Relaxed structures: MgCoAs

Films of MgCoAs with (110) faces were cut to different thicknesses. Each has the bulk's composition, and bare surfaces. Indices refer to the conventional cell of the ordered crystal (Pnma). The in-plane lattice was held at the bulk's, and all atoms relaxed.

The (110) surface of MgCoAs (Pnma), 5.0 Å film, spin-polarized, relaxed in r2SCAN:
18
Lattice="7.5247 0 0 0 6.8695 0 0 0 17.7742" pbc="T T F"
As 5.976 0.561 6.515
Mg 0.932 1.681 7.004
Co 2.625 3.632 7.174
Mg 5.376 4.911 7.18
As 3.858 1.787 7.496
As 0.446 4.407 7.59
Co 7.326 6.727 8.389
Mg 2.466 6.057 8.58
Co 4.883 0.188 8.772
Co 4.049 3.622 9.002
Mg 6.465 2.622 9.194
Co 1.606 3.292 9.385
As 0.961 0.972 10.184
As 5.073 5.221 10.278
Co 6.306 0.197 10.601
Mg 3.555 1.476 10.594
Mg 0.475 5.116 10.77
As 2.956 3.996 11.259

The (110) surface of MgCoAs (Pnma), 5.0 Å film, spin-polarized, relaxed in PBEsol:
18
Lattice="7.5086 0 0 0 6.826 0 0 0 17.7742" pbc="T T F"
As 6.224 0.395 6.51
Mg 1.027 1.633 7.083
Mg 5.169 4.776 7.24
Co 2.502 3.698 7.297
As 3.865 2.052 7.687
As 0.395 4.36 7.733
Co 5.023 0.336 8.436
Co 7.405 6.515 8.362
Mg 2.597 5.996 8.532
Mg 6.315 2.583 9.242
Co 3.89 3.749 9.339
Co 1.508 3.102 9.412
As 1.009 0.947 10.041
As 5.047 5.465 10.088
Co 6.411 0.285 10.477
Mg 3.744 1.363 10.534
Mg 0.377 5.046 10.692
As 2.689 3.808 11.264

The (110) surface of MgCoAs (Pnma), 6.7 Å film, spin-polarized, relaxed in r2SCAN (doubtful):
24
Lattice="7.5247 0 0 0 6.8695 0 0 0 19.4501" pbc="T T F"
As 6.401 0.681 6.388
Co 2.42 3.887 7.025
Mg 5.17 4.78 7.067
Mg 1.439 1.367 7.166
Co 4.679 0.427 7.8
As 0.273 4.236 7.778
As 3.861 2.531 8.034
Co 7.13 6.548 8.317
Mg 2.491 5.74 8.821
Mg 6.381 2.232 8.948
Co 1.906 3.11 9.375
As 5.166 5.987 9.594
As 1.037 0.882 9.856
Co 4.297 3.76 10.075
Mg 7.346 4.638 10.502
Mg 3.712 1.129 10.63
Co 6.597 0.322 11.133
As 2.342 4.338 11.417
As 5.93 2.633 11.672
Co 1.524 6.443 11.65
Mg 4.764 5.503 12.284
Mg 1.033 2.089 12.383
Co 3.783 2.982 12.425
As 7.327 6.189 13.062

The (110) surface of MgCoAs (Pnma), 6.7 Å film, spin-polarized, relaxed in PBEsol:
24
Lattice="7.5086 0 0 0 6.826 0 0 0 19.4501" pbc="T T F"
As 6.317 0.717 6.49
Co 2.418 3.839 7.011
Mg 1.438 1.351 7.118
Mg 5.088 4.798 7.074
As 0.329 4.288 7.754
Co 4.608 0.449 7.906
As 3.779 2.554 8.166
Co 7.088 6.501 8.385
Mg 2.529 5.688 8.797
Mg 6.366 2.242 8.919
Co 1.76 3.098 9.332
As 5.182 5.929 9.629
As 1.008 0.897 9.821
Co 4.43 3.728 10.118
Mg 7.332 4.584 10.531
Mg 3.661 1.138 10.653
Co 6.61 0.325 11.065
As 2.411 4.272 11.284
Co 1.582 6.377 11.544
As 5.86 2.538 11.696
Mg 4.752 5.475 12.332
Mg 1.102 2.028 12.377
Co 3.771 2.988 12.439
As 7.381 6.109 12.96

The (110) surface of MgCoAs (Pnma), 8.4 Å film, spin-polarized, relaxed in r2SCAN (doubtful):
30
Lattice="7.5247 0 0 0 6.8695 0 0 0 21.126" pbc="T T F"
As 6.422 0.596 6.375
Co 2.47 3.902 7.012
Mg 5.186 4.757 7.101
Mg 1.416 1.356 7.158
As 0.306 4.252 7.729
Co 4.705 0.404 7.806
As 3.844 2.474 8.009
Co 7.135 6.525 8.354
Mg 6.442 2.214 8.823
Mg 2.531 5.757 8.805
Co 1.847 3.065 9.323
As 5.182 6.006 9.663
As 1.051 0.848 9.866
Co 4.306 3.736 9.967
Mg 7.393 4.667 10.468
Mg 3.606 1.233 10.658
Co 6.693 0.301 11.159
As 2.424 4.283 11.26
As 5.817 2.571 11.463
Co 1.628 6.5 11.803
Mg 0.944 2.322 12.321
Mg 4.557 5.648 12.303
Co 3.865 3.09 12.772
As 7.155 5.909 13.117
Co 6.294 3.838 13.32
As 3.169 0.817 13.397
Mg 5.813 1.323 14.025
Mg 2.058 4.791 13.968
Co 1.004 0.467 14.114
As 4.577 4.031 14.751

The (110) surface of MgCoAs (Pnma), 8.4 Å film, spin-polarized, relaxed in PBEsol:
30
Lattice="7.5086 0 0 0 6.826 0 0 0 21.126" pbc="T T F"
As 6.345 0.601 6.499
Co 2.401 3.815 7.016
Mg 5.079 4.777 7.105
Mg 1.415 1.311 7.15
As 0.342 4.305 7.779
Co 4.635 0.409 7.939
As 3.76 2.493 8.103
Co 7.113 6.476 8.468
Mg 6.406 2.234 8.791
Mg 2.535 5.686 8.767
Co 1.743 3.048 9.349
As 5.184 5.914 9.679
As 1.01 0.861 9.918
Co 4.366 3.699 10.026
Mg 7.378 4.611 10.544
Mg 3.597 1.198 10.581
Co 6.61 0.286 11.1
As 2.457 4.274 11.208
As 5.791 2.501 11.447
Co 1.724 6.461 11.777
Mg 4.57 5.647 12.335
Mg 0.932 2.273 12.359
Co 3.863 3.063 12.658
As 7.216 5.906 13.023
Co 6.34 3.822 13.187
As 3.125 0.892 13.347
Mg 5.896 1.364 14.021
Mg 2.052 4.724 13.976
Co 1.066 0.402 14.11
As 4.63 4.014 14.626

The (110) surface of MgCoAs (Pnma), 10.1 Å film, spin-polarized, relaxed in r2SCAN (doubtful):
36
Lattice="7.5247 0 0 0 6.8695 0 0 0 22.8019" pbc="T T F"
As 6.377 0.706 6.404
Co 2.402 3.886 6.992
Mg 5.159 4.864 7.058
Mg 1.546 1.25 7.172
As 0.278 4.31 7.726
Co 4.633 0.479 7.82
As 3.858 2.622 8.097
Co 7.103 6.57 8.349
Mg 6.452 2.261 8.826
Mg 2.542 5.717 8.808
Co 1.797 3.102 9.307
As 5.165 6.022 9.628
As 1.035 0.86 9.874
Co 4.407 3.791 10.13
Mg 3.653 1.257 10.507
Mg 7.386 4.705 10.463
Co 6.584 0.369 11.059
As 2.41 4.277 11.26
As 5.86 2.593 11.542
Co 1.687 6.501 11.743
Mg 0.885 2.165 12.339
Mg 4.618 5.612 12.295
Co 3.864 3.079 12.672
As 7.236 6.01 12.928
As 3.106 0.848 13.174
Co 6.474 3.768 13.495
Mg 5.729 1.152 13.994
Mg 1.819 4.609 13.976
Co 1.168 0.299 14.453
As 4.412 4.248 14.705
Co 3.637 6.391 14.982
As 0.468 2.559 15.076
Mg 6.724 5.62 15.63
Mg 3.112 2.006 15.744
Co 5.869 2.984 15.81
As 1.893 6.164 16.398

The (110) surface of MgCoAs (Pnma), 10.1 Å film, spin-polarized, relaxed in PBEsol:
36
Lattice="7.5086 0 0 0 6.826 0 0 0 22.8019" pbc="T T F"
As 6.344 0.691 6.504
Co 2.397 3.857 6.988
Mg 5.083 4.854 7.058
Mg 1.453 1.344 7.153
As 0.338 4.322 7.76
Co 4.627 0.479 7.94
As 3.782 2.601 8.117
Co 7.09 6.505 8.446
Mg 6.4 2.273 8.842
Mg 2.541 5.689 8.766
Co 1.757 3.082 9.368
As 5.175 5.938 9.66
As 1.005 0.887 9.872
Co 4.409 3.747 10.113
Mg 3.635 1.24 10.489
Mg 7.375 4.63 10.504
Co 6.582 0.337 11.075
As 2.451 4.284 11.239
As 5.802 2.542 11.563
Co 1.671 6.489 11.727
Mg 0.878 2.196 12.298
Mg 4.618 5.586 12.313
Co 3.844 3.079 12.689
As 7.248 5.939 12.93
As 3.078 0.888 13.142
Co 6.496 3.744 13.434
Mg 5.712 1.137 14.036
Mg 1.853 4.553 13.96
Co 1.163 0.321 14.355
As 4.471 4.225 14.685
Co 3.626 6.347 14.861
As 0.406 2.504 15.042
Mg 6.799 5.483 15.649
Mg 3.17 1.972 15.743
Co 5.856 2.969 15.814
As 1.909 6.135 16.298
